Relaxed structures: Cs4ZnP2

Biaxial strain was applied to Cs4ZnP2 in the (0001) plane. Positive strain is tensile. Indices refer to the conventional cell of the ordered crystal (R-3m). The atoms and the rest of the lattice relaxed, so that the only stress is the imposed one.

Cs4ZnP2 (R-3m), relaxed in r2SCAN:
{"group": "R-3m", "cell": {"a": 6.175, "c": 27.466}, "sites": [["Cs", "6c", 0, 0, 0.2087], ["Cs", "6c", 0, 0, 0.3759], ["P", "6c", 0, 0, 0.08], ["Zn", "3a", 0, 0, 0]]}

Cs4ZnP2 (R-3m), -1.6% biaxial strain in the (0001) plane, relaxed in r2SCAN:
{"group": "R-3m", "cell": {"a": 6.076, "c": 27.651}, "sites": [["Cs", "6c", 0, 0, 0.2081], ["Cs", "6c", 0, 0, 0.3746], ["P", "6c", 0, 0, 0.0795], ["Zn", "3a", 0, 0, 0]]}

Cs4ZnP2 (R-3m), -1.6% biaxial strain in the (0001) plane, relaxed in PBEsol:
{"group": "R-3m", "cell": {"a": 5.957, "c": 27.255}, "sites": [["Cs", "6c", 0, 0, 0.2082], ["Cs", "6c", 0, 0, 0.3758], ["P", "6c", 0, 0, 0.0806], ["Zn", "3a", 0, 0, 0]]}

Cs4ZnP2 (R-3m), -0.8% biaxial strain in the (0001) plane, relaxed in r2SCAN:
{"group": "R-3m", "cell": {"a": 6.126, "c": 27.558}, "sites": [["Cs", "6c", 0, 0, 0.2084], ["Cs", "6c", 0, 0, 0.3752], ["P", "6c", 0, 0, 0.0797], ["Zn", "3a", 0, 0, 0]]}

Cs4ZnP2 (R-3m), -0.8% biaxial strain in the (0001) plane, relaxed in PBEsol:
{"group": "R-3m", "cell": {"a": 6.006, "c": 27.166}, "sites": [["Cs", "6c", 0, 0, 0.2085], ["Cs", "6c", 0, 0, 0.3764], ["P", "6c", 0, 0, 0.0809], ["Zn", "3a", 0, 0, 0]]}

Cs4ZnP2 (R-3m), +0.8% biaxial strain in the (0001) plane, relaxed in r2SCAN:
{"group": "R-3m", "cell": {"a": 6.224, "c": 27.38}, "sites": [["Cs", "6c", 0, 0, 0.209], ["Cs", "6c", 0, 0, 0.3766], ["P", "6c", 0, 0, 0.0803], ["Zn", "3a", 0, 0, 0]]}

Cs4ZnP2 (R-3m), +0.8% biaxial strain in the (0001) plane, relaxed in PBEsol:
{"group": "R-3m", "cell": {"a": 6.102, "c": 27.0}, "sites": [["Cs", "6c", 0, 0, 0.2091], ["Cs", "6c", 0, 0, 0.3778], ["P", "6c", 0, 0, 0.0814], ["Zn", "3a", 0, 0, 0]]}

Cs4ZnP2 (R-3m), +1.6% biaxial strain in the (0001) plane, relaxed in r2SCAN:
{"group": "R-3m", "cell": {"a": 6.274, "c": 27.295}, "sites": [["Cs", "6c", 0, 0, 0.2092], ["Cs", "6c", 0, 0, 0.3773], ["P", "6c", 0, 0, 0.0805], ["Zn", "3a", 0, 0, 0]]}

Cs4ZnP2 (R-3m), +1.6% biaxial strain in the (0001) plane, relaxed in PBEsol:
{"group": "R-3m", "cell": {"a": 6.151, "c": 26.922}, "sites": [["Cs", "6c", 0, 0, 0.2093], ["Cs", "6c", 0, 0, 0.3785], ["P", "6c", 0, 0, 0.0816], ["Zn", "3a", 0, 0, 0]]}

Cs4ZnP2 (R-3m), +1.6% biaxial strain in the (0001) plane, other dimensions held, relaxed in r2SCAN:
{"group": "R-3m", "cell": {"a": 6.274, "c": 27.467}, "sites": [["Cs", "6c", 0, 0, 0.2089], ["Cs", "6c", 0, 0, 0.3769], ["P", "6c", 0, 0, 0.0801], ["Zn", "3a", 0, 0, 0]]}

Cs4ZnP2 (R-3m), +1.6% biaxial strain in the (0001) plane, other dimensions held, relaxed in PBEsol:
{"group": "R-3m", "cell": {"a": 6.151, "c": 27.082}, "sites": [["Cs", "6c", 0, 0, 0.209], ["Cs", "6c", 0, 0, 0.3782], ["P", "6c", 0, 0, 0.0813], ["Zn", "3a", 0, 0, 0]]}
